Crystal record: Cu2ZnSnSTe3 (P1)

Cu2ZnSnSTe3 was derived from Cu2ZnSnSSe3 (P1) by replacing Se by Te.

We optimised the atoms and lattice with plane-wave PBEsol in VASP. For comparison we relaxed it with the machine-learned potential PET-OMat-S.

Computing times, on virtual CPUs of a shared server
Method | k-points | One run
PBEsol (VASP) | 8×8×7 | 3 min on 12 CPUs
PET-OMat-S | n/a | under 1 s on 1 CPU
One run is the wall time to compute the 8-atom cell from scratch, at fixed geometry with those k-points, plus any analysis of its bands, orbitals and charges, which differs between methods.

The density of states is a broadened average over interpolated bands, and can be 20% or more from the value at the Fermi level itself. The formation energy's elemental references include the S8 molecule.

Property | Method and value
Formation energy (eV/atom) | PBEsol gives −0.237, PET-OMat-S gives −0.274
Volume per atom (Å³) | PBEsol gives 25.62, PET-OMat-S gives 26.92
Bulk modulus (GPa) | PET-OMat-S gives 50
Density of states within 0.4 eV of E_F (states/eV per atom) | PBEsol gives 0.13

It has no band gap in PBEsol, and the states at the Fermi level are mainly Te p and Cu d.

At 0 K, PET-OMat-S finds no imaginary vibration in a supercell of 64 atoms.

The crystal is triclinic (P1). Its primitive cell in fractional coordinates:
a, b, c = 5.903, 5.902, 7.18 Å; α, β, γ = 113.94°, 113.74°, 90.31°
S 0.3693 0.3618 0.2599
Cu 0.0366 0.0349 0.0248
Cu 0.712 0.2634 0.4777
Zn 0.2633 0.7184 0.486
Te 0.8917 0.9022 0.2671
Te 0.0909 0.6323 0.7392
Te 0.6485 0.1029 0.7367
Sn 0.4878 0.484 0.0086